Relaxed structures: Ir

The outermost plane of Ir on both faces of a (001) film of Ir was replaced by Co, Ru or Pt. The film has 5 atoms in its cell. They relaxed, at the in-plane lattice that an earlier step gave it.

A (001) film of Ir, about 10 Å thick, relaxed in PBEsol (VASP):
5
Lattice="2.7082 0 0 0 2.7082 0 0 0 20.6688" pbc="T T F"
Ir 1.354 1.354 6.582
Ir 0 0 8.392
Ir 1.354 1.354 10.334
Ir 0 0 12.276
Ir 1.354 1.354 14.087

A (001) film of Ir, about 10 Å thick, with Co for the outermost Ir, spin-polarized, relaxed in PBEsol (VASP):
5
Lattice="2.7082 0 0 0 2.7082 0 0 0 20.4933" pbc="T T F"
Co 1.354 1.354 6.704
Ir 0 0 8.313
Ir 1.354 1.354 10.247
Ir 0 0 12.18
Co 1.354 1.354 13.789

A (001) film of Ir, about 10 Å thick, with Ru for the outermost Ir, relaxed in PBEsol (VASP):
5
Lattice="2.7082 0 0 0 2.7082 0 0 0 20.4933" pbc="T T F"
Ru 1.354 1.354 6.526
Ir 0 0 8.291
Ir 1.354 1.354 10.247
Ir 0 0 12.203
Ru 1.354 1.354 13.967

A (001) film of Ir, about 10 Å thick, with Pt for the outermost Ir, relaxed in PBEsol (VASP):
5
Lattice="2.7082 0 0 0 2.7082 0 0 0 20.4933" pbc="T T F"
Pt 1.354 1.354 6.436
Ir 0 0 8.353
Ir 1.354 1.354 10.247
Ir 0 0 12.141
Pt 1.354 1.354 14.057
